Al3As2Bi (Imm2)

Al3As2Bi was modelled from Al3As2Sb (Imm2; itself made from AlAs by substitution) by replacing Sb by Bi.

The geometry is from PBEsol (Quantum ESPRESSO, 90 Ry cutoff) under symmetry constraints. Single-point runs followed with the hybrid HSE06 (VASP). Values from the machine-learned potential MACE-MPA-0+D3(BJ) and r2SCAN (VASP) follow a separate relaxation.

Computing times, on virtual CPUs of a shared Intel Xeon server
Method | k-points | One run
PBEsol (Quantum ESPRESSO) | 6×6×6 | 4.1 min on 4 CPUs
r2SCAN (VASP) | 6×6×6 | not given
HSE06 (VASP) | 3×3×3 | not given
DD-RSH-CAM (VASP) | 3×3×3 | not given
MACE-MPA-0+D3(BJ) | n/a | under 1 s on 1 CPU
One run is the wall time to compute the 6-atom cell from scratch, at fixed geometry with those k-points, plus any analysis of its bands, orbitals and charges, which differs between methods. One run of DD-RSH-CAM (VASP) leaves out the run for its permittivity.

Spin-orbit coupling is left out of the properties listed below, though the crystal holds Bi.

data_Al3As2Bi
_symmetry_space_group_name_H-M 'Imm2'
_symmetry_Int_Tables_number 44
_cell_length_a 4.165
_cell_length_b 12.488
_cell_length_c 5.886
_cell_angle_alpha 90
_cell_angle_beta 90
_cell_angle_gamma 90
loop_
_atom_site_label
_atom_site_fract_x
_atom_site_fract_y
_atom_site_fract_z
Al1 0 0.3208 0.0167
Al2 0 0 0.9658
As1 0 0.1693 0.7487
Bi1 0.5 0 0.2534

At 0 K, PBEsol finds no imaginary vibration at the zone centre.

Band gap (eV): PBEsol gives 0.53, HSE06 gives 1.30, r2SCAN gives 0.99
Formation energy (eV/atom): PBEsol gives −0.222, MACE-MPA-0+D3(BJ) gives −0.178, r2SCAN gives −0.382
Volume per atom (Å³): PBEsol gives 25.51, MACE-MPA-0+D3(BJ) gives 25.19, r2SCAN gives 25.58
Bulk modulus (GPa): PBEsol gives 61, MACE-MPA-0+D3(BJ) gives 70
Harmonic-mean electron mass (m_e): PBEsol gives 0.059
Harmonic-mean hole mass (m_e): PBEsol gives 0.35
Shear modulus (GPa): PBEsol gives 33, MACE-MPA-0+D3(BJ) gives 26

In PBEsol the gap is indirect; the valence edge is mainly Bi p; the conduction edge is mainly Al s and As s.